Monoclinic Ti8C3N2 from first principles

The starting structure is a calculated one from the Alexandria database (agm003353798).

Method
Structure relaxed by r2SCAN in our DFT code. Also run on that structure: the hybrid HSE06 (our DFT code). Relaxed separately: PBEsol (our DFT code) and the machine-learned potential PET-MAD-S 1.6.

Computing times, on virtual CPUs of a shared AMD EPYC server
Method | k-points | One run
r2SCAN (our DFT code) | 7×7×7 | 1.9 min on 1 CPU
r2SCAN (VASP) | 7×7×7 | not given
PBEsol (our DFT code) | 7×7×7 | 82 s on 1 CPU
r2SCAN+D3(BJ)-ATM (our DFT code) | 7×7×7 | 64 s on 1 CPU
HSE06 (our DFT code) | 7×7×7 | 3.5 min on 8 CPUs
PET-MAD-S 1.6 | n/a | under 1 s on 1 CPU
One run is the wall time to compute the 13-atom cell from scratch, at fixed geometry with those k-points, plus any analysis of its bands, orbitals and charges, which differs between methods.

The formation energy's elemental references include diamond-cubic C. HSE06 tends to make a metal's bands too wide and its moments too large, so a GGA is often nearer to measurement. The density of states is a broadened average over interpolated bands, and can be 20% or more from the value at the Fermi level itself.

Properties
Property | r2SCAN | HSE06 | PBEsol | PET-MAD-S 1.6
Formation energy (eV/atom) | −1.213 | n/a | −1.165 | −1.238
Volume per atom (Å³) | 12.03 | n/a | 11.77 | 12.08
Bulk modulus (GPa) | n/a | n/a | 184 | 172
Density of states within 0.4 eV of E_F (states/eV per atom) | 0.46 | 0.35 | 0.46 | n/a
Shear modulus (GPa) | n/a | n/a | 119 | 119
Debye temperature from elasticity (K) | n/a | n/a | 718 | 720
Highest phonon at Γ (cm⁻¹) | n/a | n/a | 711 | 708

It has no band gap in r2SCAN, and the states at the Fermi level are mainly Ti d. It has none in HSE06 either.

Stability
At 0 K, PBEsol finds no imaginary vibration at the zone centre.

Structure
{"space_group": "C2/m (No. 12)", "abc_angstrom": [10.483, 6.056, 5.249], "angles": [90, 110.13, 90], "sites": [["C", "2a", 0, 0, 0], ["C", "4h", 0, 0.2523, 0.5], ["N", "4i", 0.2516, 0, 0.5075], ["Ti", "4i", 0.1208, 0, 0.7421], ["Ti", "4i", 0.3748, 0, 0.2727], ["Ti", "8j", 0.125, 0.241, 0.2651]]}